Relaxed structures: MnPd2O6

In MnPd2O6, a fraction x of the Pd atoms was replaced by Ni. Every composition used one cell of 9 atoms with 2 of these sites, and the atoms and the lattice relaxed.

MnPd2O6 (P-31m), spin-polarized, relaxed in optB86b-vdW+U (VASP):
{"group": "P-31m", "cell": {"a": 5.223, "c": 4.289}, "sites": [["Mn", "1a", 0, 0, 0], ["O", "6k", 0, 0.324, 0.2268], ["Pd", "2c", "1/3", "2/3", 0]]}

MnNiPdO6 (P312), spin-polarized, relaxed in rVV10 (our DFT code):
{"group": "P312", "cell": {"a": 5.107, "c": 4.318}, "sites": [["Mn", "1a", 0, 0, 0], ["Ni", "1c", "1/3", "2/3", 0], ["O", "6l", 0.0166, 0.335, 0.2239], ["Pd", "1e", "2/3", "1/3", 0]]}

MnNiPdO6 (P312), spin-polarized, relaxed in optB86b-vdW+U (VASP):
{"group": "P312", "cell": {"a": 5.031, "c": 4.39}, "sites": [["Mn", "1a", 0, 0, 0], ["Ni", "1c", "1/3", "2/3", 0], ["O", "6l", 0.0191, 0.3418, 0.2203], ["Pd", "1e", "2/3", "1/3", 0]]}

MnNi2O6 (P-31m), spin-polarized, relaxed in rVV10 (our DFT code):
{"group": "P-31m", "cell": {"a": 4.947, "c": 4.351}, "sites": [["Mn", "1a", 0, 0, 0], ["Ni", "2c", "1/3", "2/3", 0], ["O", "6k", 0, 0.3349, 0.2198]]}
